Crystal record: InSnO2 (R-3m)

The starting structure is a calculated one from the Alexandria database (agm002775144).

Method
Our DFT code relaxed the cell in r2SCAN, with our DFT code's soft PAW datasets, plane waves to 500 eV, Gaussian smearing of 0.1 eV. A copy was also relaxed with PBEsol (our DFT code).

Computing times, on virtual CPUs of a shared AMD EPYC server
Method | k-points | One run
r2SCAN (our DFT code) | 13×13×13 | 45 s on 1 CPU
PBEsol (our DFT code) | 13×13×13 | 29 s on 1 CPU
rSCAN (GPAW) | 13×13×13 | not given
HSE06 (our DFT code) | 11×11×11 | 41 s on 8 CPUs
HISS+SOC (our DFT code) | 11×11×11 | 2.4 min on 16 CPUs
RPA@r2SCAN (VASP) | n/a | not given
One run is the wall time to compute the 4-atom cell from scratch, at fixed geometry with those k-points, plus any analysis of its bands, orbitals and charges, which differs between methods. The RPA's time for a cell covers about twenty starts of its program, on the primitive cell and several k-meshes, which count as one run.

The plasma energy is the unscreened one, from the bands' slopes on the Fermi surface, which was sampled on a fine grid of its own, and not on the k-mesh. It is not the plasmon's energy, which is shifted by transitions between bands. Among metals that have been measured, Drude fits to optical data mostly come within 10% of such values for simple and noble metals. They are up to about 40% lower for transition metals and their compounds, and lower still for strongly correlated ones. The mean over directions is a root mean square, and can be far from the value in any one direction: here the values in the basal plane and along c differ by a factor of up to 4.1. The product ρλ of resistivity and mean free path follows from the Fermi surface alone, which was sampled on a fine grid of its own, and not on the k-mesh. It assumes one mean free path λ for all electrons, and gives neither ρ nor λ by itself. The smaller it is, the less resistivity a thin film's or wire's surfaces add. As a guide to real films it is rough: among metals that have been measured, fits to resistivity against thickness match it for some, and are larger for most, at times tenfold. The mean over directions is a harmonic one, and can be far from the value in any one direction: here the values in the basal plane and along c differ more than tenfold.

Structure
Trigonal, R-3m (No. 166, hexagonal axes), with a = 3.278 Å, c = 20.348 Å
O 6c (0, 0, 0.3873)
In 3a (0, 0, 0)
Sn 3b (0, 0, 1/2)

Properties
Formation energy (eV/atom): r2SCAN gives −1.402, PBEsol gives −1.305
Volume per atom (Å³): r2SCAN gives 15.78, PBEsol gives 15.74
Drude plasma energy (mean over directions), in eV: r2SCAN gives 5.78, PBEsol gives 5.55
Resistivity times mean free path, ρλ (mean over directions), in 10⁻¹⁶ Ω m²: r2SCAN gives 19.3, PBEsol gives 19.0

It has no band gap in r2SCAN, and the states at the Fermi level are mainly Sn p and Sn s. It has none in HSE06 or HISS+SOC either.

Stability
At 0 K, PBEsol finds an imaginary vibration in a supercell of 500 atoms, which may only come from too few k-points. The RPA's numerical error is about 5 meV per atom in a crystal with a clear gap and 15 in one without, or at times three times that, so it doesn't resolve smaller differences. In RPA@r2SCAN (VASP), at the r2SCAN geometry, this crystal's formation energy from the elements is −1.418 eV/atom.